Relaxed structures: K3BrI2

Films of K3BrI2 with (10-10) faces were cut to different thicknesses. Each has the bulk's composition, and bare surfaces. Indices refer to the conventional cell of the ordered crystal (P-3m1). The in-plane lattice was held at the bulk's, and all atoms relaxed.

K3BrI2 (P-3m1), relaxed in PBE (Quantum ESPRESSO):
{"group": "P-3m1", "cell": {"a": 4.943, "c": 12.147}, "sites": [["Br", "1a", 0, 0, 0], ["I", "2d", "1/3", "2/3", 0.6742], ["K", "1b", 0, 0, 0.5], ["K", "2d", "1/3", "2/3", 0.1518]]}

The (10-10) surface of K3BrI2 (P-3m1), 4.3 Å film, relaxed in PBE (Quantum ESPRESSO):
6
Lattice="4.943 0 0 0 12.1462 0 0 0 15.8657" pbc="T T F"
I 0 7.426 5.955
K 0 10.604 6.508
Br 2.472 0 7.933
K 2.472 6.073 7.933
K 0 1.542 9.358
I 0 4.72 9.91

The (10-10) surface of K3BrI2 (P-3m1), 8.6 Å film, relaxed in PBE (Quantum ESPRESSO):
12
Lattice="4.943 0 0 0 12.1462 0 0 0 20.1642" pbc="T T F"
K 0 11.745 6.299
I 0 8.417 6.483
K 2.472 6.502 7.966
Br 2.472 11.92 8.191
I 0 4.152 8.909
K 0 9.991 9.777
K 2.472 2.155 10.388
I 2.472 7.994 11.255
Br 0 0.226 11.973
K 0 5.645 12.198
I 2.472 3.73 13.682
K 2.472 0.402 13.865

The (10-10) surface of K3BrI2 (P-3m1), 12.9 Å film, relaxed in PBE (Quantum ESPRESSO):
18
Lattice="4.943 0 0 0 12.1462 0 0 0 24.4627" pbc="T T F"
I 0 8.347 6.447
K 0 1.295 6.839
K 2.472 6.454 7.756
Br 2.472 12.136 8.187
I 0 3.976 8.99
K 0 10.136 9.366
K 2.472 1.895 10.822
I 2.472 8.117 10.902
Br 0 0 12.231
K 0 6.073 12.231
I 2.472 4.03 13.561
K 2.472 10.252 13.64
K 0 2.011 15.097
I 0 8.17 15.472
Br 2.472 0.01 16.276
K 2.472 5.692 16.707
K 0 10.851 17.624
I 0 3.799 18.016

The (10-10) surface of K3BrI2 (P-3m1), 17.2 Å film, relaxed in PBE (Quantum ESPRESSO):
24
Lattice="4.943 0 0 0 12.1462 0 0 0 28.7613" pbc="T T F"
K 0 11.759 6.219
I 0 8.421 6.415
K 2.472 6.389 7.865
Br 2.472 12.053 8.125
I 0 4.122 9.097
K 0 10.156 9.627
K 2.472 2.023 10.665
I 2.472 8.109 10.937
Br 0 0.072 12.214
K 0 5.954 12.22
I 2.472 3.921 13.689
K 2.472 10.368 13.677
K 0 1.778 15.084
I 0 8.225 15.073
K 2.472 6.192 16.541
Br 2.472 12.074 16.548
I 0 4.037 17.824
K 0 10.123 18.097
K 2.472 1.99 19.135
I 2.472 8.024 19.664
Br 0 0.093 20.636
K 0 5.757 20.897
I 2.472 3.726 22.346
K 2.472 0.387 22.542
